Relaxed structures: BaHCl

The outermost plane of Ba on both faces of a (100) film of BaHCl was replaced by Ca, Sr or Pb. The film has 12 atoms in its cell. They relaxed, at the in-plane lattice that an earlier step gave it.

A (100) film of BaHCl, about 9 Å thick, relaxed in PBEsol (Quantum ESPRESSO):
12
Lattice="4.3486 0 0 0 7.0888 0 0 0 19.5211" pbc="T T F"
H 0 0.402 6.487
Cl 2.174 4.654 6.492
Ba 2.174 1.636 6.733
Ba 0 5.665 8.495
H 2.174 0.075 8.706
Cl 0 2.463 8.828
Cl 2.174 4.626 10.693
H 0 7.014 10.815
Ba 2.174 1.424 11.026
Ba 0 5.453 12.788
Cl 0 2.435 13.029
H 2.174 6.687 13.034

A (100) film of BaHCl, about 9 Å thick, with Ca for the outermost Ba, relaxed in PBEsol (Quantum ESPRESSO):
12
Lattice="4.3486 0 0 0 7.0888 0 0 0 19.5475" pbc="T T F"
H 0 0.723 6.628
Cl 2.174 4.316 6.628
Ca 2.174 1.688 7.152
Ba 0 5.683 8.418
H 2.174 0.106 8.663
Cl 0 2.434 8.967
Cl 2.174 4.655 10.581
H 0 6.983 10.885
Ba 2.174 1.406 11.129
Ca 0 5.401 12.396
Cl 0 2.773 12.919
H 2.174 6.366 12.92

A (100) film of BaHCl, about 9 Å thick, with Sr for the outermost Ba, relaxed in PBEsol (Quantum ESPRESSO):
12
Lattice="4.3486 0 0 0 7.0888 0 0 0 19.5475" pbc="T T F"
H 0 0.599 6.522
Cl 2.174 4.488 6.564
Sr 2.174 1.672 6.966
Ba 0 5.678 8.461
H 2.174 0.081 8.703
Cl 0 2.457 8.9
Cl 2.174 4.632 10.647
H 0 7.007 10.844
Ba 2.174 1.411 11.087
Sr 0 5.417 12.582
Cl 0 2.6 12.984
H 2.174 6.489 13.026

A (100) film of BaHCl, about 9 Å thick, with Pb for the outermost Ba, relaxed in PBEsol (Quantum ESPRESSO):
12
Lattice="4.3486 0 0 0 7.0888 0 0 0 19.5475" pbc="T T F"
Cl 2.174 4.998 6.535
Pb 2.174 0.674 6.723
H 0 0.119 6.878
H 2.174 0.08 8.616
Ba 0 5.388 8.689
Cl 0 2.364 8.771
Cl 2.174 4.725 10.776
Ba 2.174 1.701 10.858
H 0 7.008 10.931
H 2.174 6.97 12.669
Pb 0 6.415 12.824
Cl 0 2.091 13.013
